Relaxed structures: HgO

One point defect at a time was put into HgO: O vacancy; Hg vacancy. The perfect cell has 32 atoms. Its lattice was held, and the atoms relaxed.

A neutral O vacancy in HgO (Pnma), 32-atom cell, relaxed in PBE+D3(BJ) (Quantum ESPRESSO):
31
Lattice="-6.673 5.657 0 6.673 5.657 0 0 5.657 -7.2887" pbc="T T T"
O -0.873 9.9 -7.077
Hg -0.787 7.119 -6.399
Hg -4.121 12.719 -6.385
Hg -0.787 12.68 -6.399
Hg 2.552 12.737 -6.385
O -4.318 9.9 -5.77
O 2.415 9.9 -5.743
O -2.44 7.075 -5.218
O -2.44 12.724 -5.218
Hg 0.722 4.243 -4.563
Hg -2.636 9.9 -4.606
Hg 0.743 9.9 -4.58
Hg 4.059 9.9 -4.548
O 0.943 7.033 -3.906
O 0.943 12.767 -3.906
O -0.956 9.9 -3.463
O -0.945 4.243 -3.386
Hg -0.738 7.041 -2.742
Hg -4.08 7.089 -2.698
Hg 2.593 7.053 -2.698
Hg -0.738 12.759 -2.742
O 2.587 4.243 -1.962
O 2.336 9.9 -1.959
O -2.39 7.064 -1.545
O 4.283 7.078 -1.545
Hg -2.181 9.9 -0.958
Hg -2.609 4.243 -0.892
Hg 0.867 4.243 -0.89
Hg 0.465 9.9 -0.913
O 0.885 1.382 -0.27
O 0.885 7.103 -0.27

A neutral Hg vacancy in HgO (Pnma), 32-atom cell, relaxed in PBE+D3(BJ) (Quantum ESPRESSO):
31
Lattice="-6.673 5.657 0 6.673 5.657 0 0 5.657 -7.2887" pbc="T T T"
O -0.959 9.9 -7.078
O -0.814 15.557 -6.911
Hg -0.804 7.019 -6.395
O 1.896 9.9 -6.401
Hg -4.135 12.699 -6.393
Hg -0.804 12.781 -6.395
Hg 2.538 12.758 -6.393
O -4.335 9.9 -5.667
O -2.466 7.152 -5.222
O -2.466 12.647 -5.222
Hg 0.63 9.9 -4.78
Hg -2.59 9.9 -4.559
Hg 0.923 4.243 -4.201
O 0.924 7.189 -3.967
O 0.924 12.611 -3.967
O -0.894 9.9 -3.395
Hg -4.078 6.969 -2.79
Hg -0.753 7.136 -2.789
Hg 2.595 7.173 -2.79
Hg -0.753 12.663 -2.789
O -0.316 4.243 -2.567
O 2.386 9.9 -2.166
O 2.5 4.243 -1.917
O -2.414 7.05 -1.609
O 4.259 7.093 -1.609
Hg -2.595 4.243 -1.027
Hg 0.793 9.9 -0.886
Hg 0.785 4.243 -0.836
Hg 4.177 4.243 -0.751
O 0.87 1.386 -0.29
O 0.87 7.1 -0.29
